BAl4As4Sb (I-4m2)

This crystal was modelled from GaAl4As4Sb (I-4m2; itself made from AlAs by substitution) by replacing Ga by B.

Method
Structure relaxed by r2SCAN in the program VASP. Also run on that structure: the hybrid HSE06 (VASP). Relaxed separately: PBEsol (VASP).

Computing times, on virtual CPUs of a shared AMD EPYC server
Method | k-points | One run
r2SCAN (VASP) | 7×7×7 | 5.9 min on 1 CPU
PBEsol (VASP) | 7×7×7 | 4.2 min on 1 CPU
SCAN (VASP) | 7×7×7 | 3.3 min on 4 CPUs
Hartree-Fock (VASP) | 4×4×4 | 6.9 min on 16 CPUs
HSE06 (VASP) | 4×4×4 | 5.1 min on 16 CPUs
One run is the wall time to compute the 10-atom cell from scratch, at fixed geometry with those k-points, plus any analysis of its bands, orbitals and charges, which differs between methods.

Spin-orbit coupling is left out of the properties listed below, though the crystal holds Sb. The hardness isn't simulated, but is estimated as 0.151 times the shear modulus, by Teter's empirical rule. In tests on known covalent crystals, that was typically within 20% of the measured hardness, and at times 50% off. It leaves out the hardening of real samples by alloying, dopants and other defects.

Structure
{"space_group": "I-4m2 (No. 119)", "abc_angstrom": [3.942, 3.942, 28.554], "angles": [90, 90, 90], "sites": [["Al", "4e", 0, 0, 0.3089], ["Al", "4e", 0, 0, 0.0901], ["B", "2b", 0, 0, 0.5], ["As", "4f", 0, 0.5, 0.1406], ["As", "4f", 0.5, 0, 0.0392], ["Sb", "2d", 0.5, 0, 0.25]]}

Properties
Property | r2SCAN | HSE06 | PBEsol
Band gap (eV) | 0.52 | 0.96 | 0.23
Formation energy (eV/atom) | −0.274 | n/a | −0.121
Volume per atom (Å³) | 22.19 | n/a | 22.10
Bulk modulus (GPa) | 77 | n/a | 74
Vickers hardness estimate (GPa) | 6.9 | n/a | 6.1

In r2SCAN the gap is indirect; the valence edge is mainly Sb p and Al p; the conduction edge is mainly B s and As p. Hartree-Fock typically makes a semiconductor's gap 5.9 eV too wide. Hartree-Fock in the program VASP disagrees on the band gap, giving 6.27 eV.

Stability
At 0 K, PBEsol finds no imaginary vibration at the zone centre.